Monoclinic LiH4AlO4 from first principles

The starting structure is that of H2CdO2 (P-3m1), with Cd replaced by equal parts of Li and Al in one ordered arrangement.

We optimised the atoms and lattice with plane-wave PBE+D3(BJ) in VASP, keeping the symmetry. We then ran the hybrid HSE06@PBE (GPAW) and r2SCAN+rVV10 (VASP) on the result. For comparison we relaxed it with the machine-learned potential SevenNet-l3i5+D3(BJ).

Computing times, on virtual CPUs of a shared server
Method | k-points | One run
PBE+D3(BJ) (VASP) | 5×8×5 | not given
r2SCAN+rVV10 (VASP) | 5×8×5 | not given
HSE06@PBE (GPAW) | 3×4×3 | 1.7 min on 2 CPUs
SevenNet-l3i5+D3(BJ) | n/a | 1.4 s on 1 CPU
One run is the wall time to compute the 10-atom cell from scratch, at fixed geometry with those k-points, plus any analysis of its bands, orbitals and charges, which differs between methods.

A machine-learned potential finds that this structure, once disturbed, distorts and gains at least 36 meV per atom.

data_LiH4AlO4
_symmetry_space_group_name_H-M 'P2/m'
_symmetry_Int_Tables_number 10
_cell_length_a 4.519
_cell_length_b 2.999
_cell_length_c 5.237
_cell_angle_alpha 90
_cell_angle_beta 91.01
_cell_angle_gamma 90
loop_
_atom_site_label
_atom_site_fract_x
_atom_site_fract_y
_atom_site_fract_z
H1 0.436 0 0.3152
H2 0.5682 0.5 0.158
Li1 0 0.5 0.5
O1 0.2221 0 0.3052
O2 0.7833 0.5 0.1474
Al1 0 0 0

Li has 6 O at 2.07 to 2.08 Å; Al has 6 O at 1.87 to 1.96 Å.

At 0 K, SevenNet-l3i5+D3(BJ) finds it unstable, with imaginary vibration at the zone centre (down to 411i cm⁻¹).

Band gap (eV): PBE+D3(BJ) gives 4.20, HSE06@PBE gives 6.10, r2SCAN+rVV10 gives 4.85
Formation energy (eV/atom): PBE+D3(BJ) gives −1.707, SevenNet-l3i5+D3(BJ) gives −1.693
Volume per atom (Å³): PBE+D3(BJ) gives 7.10, SevenNet-l3i5+D3(BJ) gives 7.02
Harmonic-mean electron mass (m_e): PBE+D3(BJ) gives 0.489
Harmonic-mean hole mass (m_e): PBE+D3(BJ) gives 1.56

In PBE+D3(BJ) the gap is indirect; the valence edge is mainly O p.